Computed properties of Ta2Ni2AlIn (P-4m2)

This crystal was modelled from TaPtAl (F-43m) by replacing 50% of the Al by In in an ordered pattern, then replacing Pt by Ni.

Method
HSE06: hybrid DFT (our DFT code), gave the structure
r2SCAN: meta-GGA DFT (our DFT code), relaxed for itself
RPA@r2SCAN: random-phase approximation (VASP), at the HSE06 geometry

Computing times, on virtual CPUs of a shared AMD EPYC server
Method | k-points | One run
HSE06 (our DFT code) | 6×6×5 | 76 s on 2 CPUs
r2SCAN (our DFT code) | 6×6×5 | 32 s on 1 CPU
r2SCAN+rVV10 (our DFT code) | 6×6×5 | 21 s on 1 CPU
MS1 (VASP) | 6×6×5 | not given
HISS (our DFT code) | 4×4×3 | 50 s on 1 CPU
RPA@r2SCAN (VASP) | n/a | not given
PBEsol+DMFT (w2dynamics) | 10×10×8 | not given
One run is the wall time to compute the 6-atom cell from scratch, at fixed geometry with those k-points, plus any analysis of its bands, orbitals and charges, which differs between methods. Semilocal runs correct the energies, forces and stresses of HISS (our DFT code) for a coarse k-mesh, and a single run's time leaves them out. The RPA's time for a cell covers about twenty starts of its program, on the primitive cell and several k-meshes, which count as one run. DMFT's k-points and times are for primitive cells, which can have fewer atoms, and one run covers its bands and all the iterations of its loop.

The properties listed below are for a state with no moment on Ni. The RPA's numerical error is about 5 meV per atom in a crystal with a clear gap and 15 in one without, or at times three times that, so it doesn't resolve smaller differences. Its formation energies count from magnetic elements whose own energies can be 0.1 to 0.2 eV per atom off.

Structure
data_Ta2Ni2AlIn
_symmetry_space_group_name_H-M 'P-4m2'
_symmetry_Int_Tables_number 115
_cell_length_a 4.123
_cell_length_b 4.123
_cell_length_c 5.833
_cell_angle_alpha 90
_cell_angle_beta 90
_cell_angle_gamma 90
loop_
_atom_site_label
_atom_site_fract_x
_atom_site_fract_y
_atom_site_fract_z
In1 0 0 0.5
Al1 0.5 0.5 0
Ta1 0 0 0
Ta2 0.5 0.5 0.5
Ni1 0 0.5 0.2383

Properties
Property | Method and value
Band gap (eV) | HSE06 gives 0.24, r2SCAN gives 0.33
Formation energy (eV/atom) | HSE06 gives −0.219, r2SCAN gives −0.231, RPA@r2SCAN gives −0.165
Volume per atom (Å³) | HSE06 gives 16.53, r2SCAN gives 16.62
Bulk modulus (GPa) | HSE06 gives 168, r2SCAN gives 167

The HSE06 gap is so narrow that the bands may be crossed or inverted. Dynamical mean-field theory (PBEsol+DMFT in w2dynamics; U = 8.5 eV and J = 0.93 eV on Ni d) describes the paramagnet at 600 K. Such results depend on U and J. The paramagnet is a semimetal, or has a gap too narrow to survive at this temperature. It has no large unscreened d moment.

Stability
At 0 K, PBEsol in the program VASP finds no imaginary vibration at the zone centre.